Relaxed structures: C16H4F6N2S2

In C16H4F6N2S2, every N atom was replaced by P or As. Each began in the structure of C16H4F6N2S2, and the atoms and the lattice relaxed within its symmetry.

C16H4F6N2S2 (P-1), relaxed in HSE06+D3 (VASP):
{"group": "P-1", "cell": {"a": 3.834, "b": 6.098, "c": 15.828, "alpha": 88.5, "beta": 83.43, "gamma": 83.63}, "sites": [["C", "2i", 0.0007, 0.2733, 0.2571], ["C", "2i", 0.0291, 0.3132, 0.3407], ["C", "2i", 0.0632, 0.8902, 0.9928], ["C", "2i", 0.0863, 0.0296, 0.1334], ["C", "2i", 0.1266, 0.0673, 0.222], ["C", "2i", 0.1841, 0.1515, 0.392], ["C", "2i", 0.2804, 0.9101, 0.2757], ["C", "2i", 0.3115, 0.9469, 0.3599], ["F", "2i", 0.0948, 0.4902, 0.6251], ["F", "2i", 0.2095, 0.1967, 0.4733], ["F", "2i", 0.408, 0.7097, 0.2444], ["H", "2i", 0.121, 0.5997, 0.7823], ["H", "2i", 0.4311, 0.8194, 0.3994], ["N", "2i", 0.0513, 0.8122, 0.9147], ["S", "2i", 0.2061, 0.7755, 0.084]]}

C16H4F6N2S2 (P-1), relaxed in rVV10 (our DFT code):
{"group": "P-1", "cell": {"a": 3.728, "b": 6.012, "c": 15.793, "alpha": 90.86, "beta": 96.09, "gamma": 95.27}, "sites": [["C", "2i", 0.0545, 0.1123, 0.993], ["C", "2i", 0.2261, 0.9682, 0.1342], ["C", "2i", 0.2632, 0.7214, 0.2582], ["C", "2i", 0.3184, 0.9441, 0.6382], ["C", "2i", 0.356, 0.9305, 0.2228], ["C", "2i", 0.3751, 0.6833, 0.3425], ["C", "2i", 0.416, 0.1516, 0.6059], ["C", "2i", 0.4339, 0.9091, 0.723], ["F", "2i", 0.2822, 0.4833, 0.3776], ["F", "2i", 0.3098, 0.1969, 0.5235], ["F", "2i", 0.3353, 0.7045, 0.755], ["H", "2i", 0.1014, 0.5916, 0.2187], ["H", "2i", 0.1591, 0.8136, 0.5986], ["N", "2i", 0.0387, 0.8073, 0.085], ["S", "2i", 0.2938, 0.2317, 0.0852]]}

C16H4F6N2S2 (P-1), relaxed in r2SCAN+D3(BJ) (our DFT code):
{"group": "P-1", "cell": {"a": 3.731, "b": 6.053, "c": 15.752, "alpha": 91.11, "beta": 96.27, "gamma": 95.4}, "sites": [["C", "2i", 0.0577, 0.1103, 0.993], ["C", "2i", 0.221, 0.9695, 0.1339], ["C", "2i", 0.2578, 0.7248, 0.2569], ["C", "2i", 0.3255, 0.9455, 0.6388], ["C", "2i", 0.3499, 0.9319, 0.2223], ["C", "2i", 0.3699, 0.686, 0.3407], ["C", "2i", 0.4222, 0.1509, 0.6073], ["C", "2i", 0.441, 0.9095, 0.7232], ["F", "2i", 0.2793, 0.4899, 0.3747], ["F", "2i", 0.3163, 0.1961, 0.5261], ["F", "2i", 0.3433, 0.7093, 0.754], ["H", "2i", 0.0964, 0.597, 0.217], ["H", "2i", 0.1657, 0.8171, 0.599], ["N", "2i", 0.0316, 0.8112, 0.0848], ["S", "2i", 0.2957, 0.2269, 0.0851]]}

C16H4F6P2S2 (P-1), relaxed in rVV10 (our DFT code):
{"group": "P-1", "cell": {"a": 3.815, "b": 6.104, "c": 16.102, "alpha": 94.52, "beta": 95.06, "gamma": 96.81}, "sites": [["C", "2i", 0.0773, 0.1105, 0.0066], ["C", "2i", 0.2102, 0.9304, 0.1445], ["C", "2i", 0.2483, 0.6952, 0.2646], ["C", "2i", 0.3213, 0.9653, 0.633], ["C", "2i", 0.3403, 0.8992, 0.2306], ["C", "2i", 0.3657, 0.6641, 0.346], ["C", "2i", 0.419, 0.1679, 0.6028], ["C", "2i", 0.4417, 0.938, 0.715], ["F", "2i", 0.2711, 0.4687, 0.3784], ["F", "2i", 0.3082, 0.205, 0.5232], ["F", "2i", 0.3376, 0.7368, 0.7434], ["H", "2i", 0.0808, 0.5596, 0.2272], ["H", "2i", 0.1567, 0.832, 0.5939], ["P", "2i", 0.0353, 0.2828, 0.9235], ["S", "2i", 0.2967, 0.1876, 0.105]]}

C16H4F6P2S2 (P-1), relaxed in r2SCAN+D3(BJ) (our DFT code):
{"group": "P-1", "cell": {"a": 3.809, "b": 6.108, "c": 16.082, "alpha": 94.71, "beta": 95.27, "gamma": 96.45}, "sites": [["C", "2i", 0.0771, 0.1099, 0.0067], ["C", "2i", 0.209, 0.932, 0.1438], ["C", "2i", 0.2468, 0.6992, 0.2634], ["C", "2i", 0.3248, 0.9653, 0.6342], ["C", "2i", 0.3387, 0.9013, 0.2298], ["C", "2i", 0.3637, 0.6678, 0.3444], ["C", "2i", 0.4223, 0.1657, 0.6043], ["C", "2i", 0.4445, 0.9373, 0.7159], ["F", "2i", 0.2706, 0.476, 0.3762], ["F", "2i", 0.3131, 0.2026, 0.5258], ["F", "2i", 0.3414, 0.7403, 0.7436], ["H", "2i", 0.0792, 0.5653, 0.226], ["H", "2i", 0.1599, 0.8335, 0.5954], ["P", "2i", 0.0334, 0.2793, 0.9238], ["S", "2i", 0.2939, 0.1857, 0.1045]]}

C16H4F6As2S2 (P-1), relaxed in rVV10 (our DFT code):
{"group": "P-1", "cell": {"a": 3.838, "b": 6.142, "c": 16.229, "alpha": 94.35, "beta": 94.99, "gamma": 97.3}, "sites": [["As", "2i", 0.0721, 0.3025, 0.9222], ["C", "2i", 0.0863, 0.1067, 0.0087], ["C", "2i", 0.2, 0.9268, 0.1487], ["C", "2i", 0.2425, 0.694, 0.2682], ["C", "2i", 0.3262, 0.9666, 0.6316], ["C", "2i", 0.3307, 0.8974, 0.2339], ["C", "2i", 0.3634, 0.6634, 0.3486], ["C", "2i", 0.4204, 0.1685, 0.6012], ["C", "2i", 0.4507, 0.9397, 0.7126], ["F", "2i", 0.273, 0.4682, 0.3808], ["F", "2i", 0.3056, 0.2052, 0.5226], ["F", "2i", 0.3492, 0.739, 0.7411], ["H", "2i", 0.0762, 0.5573, 0.2317], ["H", "2i", 0.1607, 0.8331, 0.5935], ["S", "2i", 0.2996, 0.1771, 0.107]]}

C16H4F6As2S2 (P-1), relaxed in r2SCAN+D3(BJ) (our DFT code):
{"group": "P-1", "cell": {"a": 3.837, "b": 6.145, "c": 16.21, "alpha": 94.43, "beta": 95.22, "gamma": 96.94}, "sites": [["As", "2i", 0.0641, 0.2964, 0.9224], ["C", "2i", 0.085, 0.1066, 0.0084], ["C", "2i", 0.2031, 0.9296, 0.1475], ["C", "2i", 0.2469, 0.6999, 0.2667], ["C", "2i", 0.327, 0.9633, 0.6332], ["C", "2i", 0.3341, 0.9012, 0.2325], ["C", "2i", 0.3663, 0.6696, 0.347], ["C", "2i", 0.4201, 0.1632, 0.6029], ["C", "2i", 0.4498, 0.9366, 0.7141], ["F", "2i", 0.2767, 0.4781, 0.3788], ["F", "2i", 0.3088, 0.1988, 0.525], ["F", "2i", 0.3495, 0.74, 0.7421], ["H", "2i", 0.0819, 0.5645, 0.2303], ["H", "2i", 0.163, 0.8309, 0.5952], ["S", "2i", 0.2975, 0.1767, 0.1058]]}
